Triclinic HgTeCl from first principles

The starting structure is a calculated one from the Alexandria database (agm005660415).

Method
The geometry is from r2SCAN+D3(BJ) (our DFT code, 500 eV cutoff) under symmetry constraints. Single-point runs followed with G0W0@r2SCAN (VASP). Values from rVV10 (our DFT code) follow a separate relaxation.

Computing times, on virtual CPUs of a shared AMD EPYC server
Method | k-points | One run
r2SCAN+D3(BJ) (our DFT code) | 6×5×4 | 62 s on 1 CPU
r2SCAN+D3(BJ) (VASP) | 6×5×4 | not given
rVV10 (our DFT code) | 6×5×4 | 48 s on 1 CPU
mBEEF (VASP) | 6×5×4 | not given
r2SCAN+D3(BJ)+SOC (our DFT code) | 6×5×4 | 62 s on 2 CPUs
HSE06+D3 (VASP) | 4×3×2 | not given
G0W0@r2SCAN (VASP) | 6×4×4 | not given
evGW0@r2SCAN (VASP) | 6×4×4 | not given
One run is the wall time to compute the 6-atom cell from scratch, at fixed geometry with those k-points, plus any analysis of its bands, orbitals and charges, which differs between methods. Semilocal runs correct the energies, forces and stresses of HSE06+D3 (VASP) for a coarse k-mesh, and a single run's time leaves them out.

The relaxed crystal lies within 0.1 Å of the higher symmetry C2/m. In a test of crystals so near a higher symmetry, about one in twenty had stopped over 1 meV per atom short of its minimum. The G0W0@r2SCAN gap is rough, as its basis and k-mesh aren't fully converged. Spin-orbit coupling is left out of the properties listed below, though the crystal holds Hg and Te.

Structure
{"space_group": "P-1 (No. 2)", "abc_angstrom": [4.601, 6.218, 7.101], "angles": [95.31, 90.08, 111.69], "sites": [["Cl", "2i", 0.8604, 0.2175, 0.3544], ["Te", "2i", 0.6155, 0.7304, 0.0792], ["Hg", "2i", 0.0948, 0.6873, 0.2879]]}

Stability
At 0 K, rVV10 finds no imaginary vibration at the zone centre.

Properties
Band gap (eV): r2SCAN+D3(BJ) gives 0.85, G0W0@r2SCAN gives 1.44, rVV10 gives 0.42
Formation energy (eV/atom): r2SCAN+D3(BJ) gives −0.496, rVV10 gives −0.417
Volume per atom (Å³): r2SCAN+D3(BJ) gives 31.31, rVV10 gives 32.35
Bulk modulus (GPa): rVV10 gives 24
Harmonic-mean electron mass (m_e): r2SCAN+D3(BJ) gives 0.203, rVV10 gives 0.150

In r2SCAN+D3(BJ) the gap is indirect; the valence edge is mainly Te p; the conduction edge is mainly Te p and Hg s. The self-consistent evGW0@r2SCAN in the program VASP gives a band gap of 1.54 eV. The machine-learned potential PET-OMAD-S+D3(BJ) disagrees on the volume per atom, giving 28.74 Å³.